Mg2PtPd3 (Cmmm)

The starting structure is a calculated one from the Alexandria database (agm003421857).

Method
We optimised the atoms and lattice with plane-wave r2SCAN in our DFT code, keeping the symmetry. We then ran the hybrid HSE06 (our DFT code) on the result. For comparison we relaxed it with PBEsol (our DFT code) and the machine-learned potential PET-OMAD-S.

Computing times, on virtual CPUs of a shared AMD EPYC server
Method | k-points | One run
r2SCAN (our DFT code) | 11×11×11 | 1.7 min on 1 CPU
r2SCAN (VASP) | 11×11×11 | not given
PBEsol (our DFT code) | 11×11×11 | 76 s on 1 CPU
r2SCAN+SOC (our DFT code) | 11×11×11 | 2 min on 2 CPUs
HSE06 (our DFT code) | 10×10×10 | 58 s on 12 CPUs
HSEsol (our DFT code) | 10×10×10 | 58 s on 12 CPUs
PET-OMAD-S | n/a | under 1 s on 1 CPU
One run is the wall time to compute the 6-atom cell from scratch, at fixed geometry with those k-points, plus any analysis of its bands, orbitals and charges, which differs between methods.

HSE06 tends to make a metal's bands too wide and its moments too large, so a GGA is often nearer to measurement. The density of states is a broadened average over interpolated bands, and can be 20% or more from the value at the Fermi level itself.

Structure
The crystal is orthorhombic (Cmmm). Its primitive cell in extended XYZ format, in Å:
6
Lattice="2.0076 -6.1069 0 2.0076 6.1069 0 0 0 3.7752" pbc="T T T"
Mg 2.008 -1.907 0
Mg 2.008 1.907 0
Pd 2.008 0 1.888
Pd 2.008 -4.038 1.888
Pd 2.008 4.038 1.888
Pt 0 0 0

Properties
Formation energy (eV/atom): r2SCAN gives −0.595, PBEsol gives −0.566, PET-OMAD-S gives −0.571
Volume per atom (Å³): r2SCAN gives 15.43, PBEsol gives 15.18, PET-OMAD-S gives 15.16
Bulk modulus (GPa): PBEsol gives 143, PET-OMAD-S gives 137
Density of states at E_F (states/eV per atom): r2SCAN gives 0.42, HSE06 gives 0.29, PBEsol gives 0.47
Shear modulus (GPa): PBEsol gives 54, PET-OMAD-S gives 51
Debye temperature from elasticity (K): PBEsol gives 309, PET-OMAD-S gives 299
Highest phonon at Γ (cm⁻¹): PBEsol gives 297, PET-OMAD-S gives 294

It has no band gap in r2SCAN, and the states at the Fermi level are mainly Pd d and Pt d. It has none in HSE06 or HSEsol either. The force field EAM has no result, as it relaxes the parent to another structure.

Stability
At 0 K, PBEsol finds no imaginary vibration at the zone centre.